Relaxed structures: Pb4SnSeTe4

In Pb4SnSeTe4, every Pb atom was replaced by Zn, Ge or Cd. Each began in the structure of Pb4SnSeTe4, and the atoms and the lattice relaxed within its symmetry.

Cd4SnSeTe4 (P4mm), held on the lattice of Pb4SnSeTe4, relaxed in rev-vdW-DF2 (VASP):
{"group": "P4mm", "cell": {"a": 3.91, "c": 20.171}, "sites": [["Cd", "1a", 0, 0, 0.2034], ["Cd", "1a", 0, 0, 0.37], ["Cd", "1a", 0, 0, 0.5112], ["Cd", "1a", 0, 0, 0.9355], ["Se", "1b", 0.5, 0.5, 0.529], ["Sn", "1a", 0, 0, 0.7934], ["Te", "1b", 0.5, 0.5, 0.1359], ["Te", "1b", 0.5, 0.5, 0.2982], ["Te", "1b", 0.5, 0.5, 0.7338], ["Te", "1b", 0.5, 0.5, 0.9896]]}
